Relaxed structures: TiS

Films of TiS with (10-10) faces were cut to different thicknesses. Each has the bulk's composition, and bare surfaces. The in-plane lattice was held at the bulk's, and all atoms relaxed.

The (10-10) surface of TiS (P63/mmc), 5.5 Å film, relaxed in LDA:
8
Lattice="6.3484 0 0 0 3.1831 0 0 0 17.5944" pbc="T T F"
S 1.587 0 6.47
Ti 0.142 1.592 7.587
Ti 3.032 1.592 7.587
S 4.761 0 8.159
S 1.587 1.592 9.436
Ti 3.316 0 10.008
Ti 6.207 0 10.008
S 4.761 1.592 11.124

The (10-10) surface of TiS (P63/mmc), 5.5 Å film, relaxed in r2SCAN:
8
Lattice="6.4143 0 0 0 3.2677 0 0 0 17.5944" pbc="T T F"
S 1.604 0 6.447
Ti 0.175 1.634 7.631
Ti 3.033 1.634 7.631
S 4.811 0 8.026
S 1.604 1.634 9.568
Ti 3.382 0 9.963
Ti 6.24 0 9.963
S 4.811 1.634 11.147

The (10-10) surface of TiS (P63/mmc), 8.3 Å film, relaxed in LDA:
12
Lattice="6.3484 0 0 0 3.1831 0 0 0 20.3511" pbc="T T F"
S 1.587 0 6.491
Ti 0.104 1.592 7.553
Ti 3.071 1.592 7.553
S 4.761 0 8.236
S 1.587 1.592 9.318
Ti 0 0 10.176
Ti 3.174 0 10.176
S 4.761 1.592 11.033
S 1.587 0 12.115
Ti 3.278 1.592 12.798
Ti 6.245 1.592 12.798
S 4.761 0 13.86

The (10-10) surface of TiS (P63/mmc), 8.3 Å film, relaxed in r2SCAN:
12
Lattice="6.4143 0 0 0 3.2677 0 0 0 20.3511" pbc="T T F"
S 1.604 0 6.434
Ti 0.134 1.634 7.571
Ti 3.073 1.634 7.571
S 4.811 0 8.112
S 1.604 1.634 9.366
Ti 0 0 10.176
Ti 3.207 0 10.176
S 4.811 1.634 10.986
S 1.604 0 12.239
Ti 3.341 1.634 12.78
Ti 6.281 1.634 12.78
S 4.811 0 13.917

The (10-10) surface of TiS (P63/mmc), 11.0 Å film, relaxed in LDA:
16
Lattice="6.3484 0 0 0 3.1831 0 0 0 23.1077" pbc="T T F"
S 1.587 0 6.459
Ti 0.105 1.592 7.532
Ti 3.069 1.592 7.532
S 4.761 0 8.22
S 1.587 1.592 9.301
Ti 3.192 0 10.137
Ti 6.33 0 10.137
S 4.761 1.592 11.092
S 1.587 0 12.016
Ti 0.018 1.592 12.971
Ti 3.156 1.592 12.971
S 4.761 0 13.807
S 1.587 1.592 14.888
Ti 3.279 0 15.575
Ti 6.244 0 15.575
S 4.761 1.592 16.649

The (10-10) surface of TiS (P63/mmc), 11.0 Å film, relaxed in r2SCAN:
16
Lattice="6.4143 0 0 0 3.2677 0 0 0 23.1077" pbc="T T F"
S 1.604 0 6.311
Ti 0.129 1.634 7.45
Ti 3.078 1.634 7.45
S 4.811 0 8.076
S 1.604 1.634 9.252
Ti 3.227 0 10.052
Ti 6.394 0 10.052
S 4.811 1.634 11.061
S 1.604 0 12.047
Ti 0.02 1.634 13.056
Ti 3.187 1.634 13.056
S 4.811 0 13.855
S 1.604 1.634 15.032
Ti 3.337 0 15.657
Ti 6.285 0 15.657
S 4.811 1.634 16.797

The (10-10) surface of TiS (P63/mmc), 13.8 Å film, relaxed in LDA:
20
Lattice="6.3484 0 0 0 3.1831 0 0 0 25.8644" pbc="T T F"
S 1.587 0 6.472
Ti 0.102 1.592 7.543
Ti 3.072 1.592 7.543
S 4.761 0 8.232
S 1.587 1.592 9.303
Ti 3.191 0 10.153
Ti 6.332 0 10.153
S 4.761 1.592 11.084
S 1.587 0 12.01
Ti 0 1.592 12.932
Ti 3.174 1.592 12.932
S 4.761 0 13.854
S 1.587 1.592 14.78
Ti 0.016 0 15.711
Ti 3.158 0 15.711
S 4.761 1.592 16.561
S 1.587 0 17.633
Ti 3.277 1.592 18.322
Ti 6.246 1.592 18.322
S 4.761 0 19.392

The (10-10) surface of TiS (P63/mmc), 13.8 Å film, relaxed in r2SCAN:
20
Lattice="6.4143 0 0 0 3.2677 0 0 0 25.8644" pbc="T T F"
S 1.604 0 6.306
Ti 0.128 1.634 7.439
Ti 3.079 1.634 7.439
S 4.811 0 8.068
S 1.604 1.634 9.228
Ti 3.222 0 10.064
Ti 6.399 0 10.064
S 4.811 1.634 11.024
S 1.604 0 11.992
Ti 0 1.634 12.932
Ti 3.207 1.634 12.932
S 4.811 0 13.872
S 1.604 1.634 14.841
Ti 0.015 0 15.801
Ti 3.192 0 15.801
S 4.811 1.634 16.637
S 1.604 0 17.797
Ti 3.335 1.634 18.426
Ti 6.287 1.634 18.426
S 4.811 0 19.558
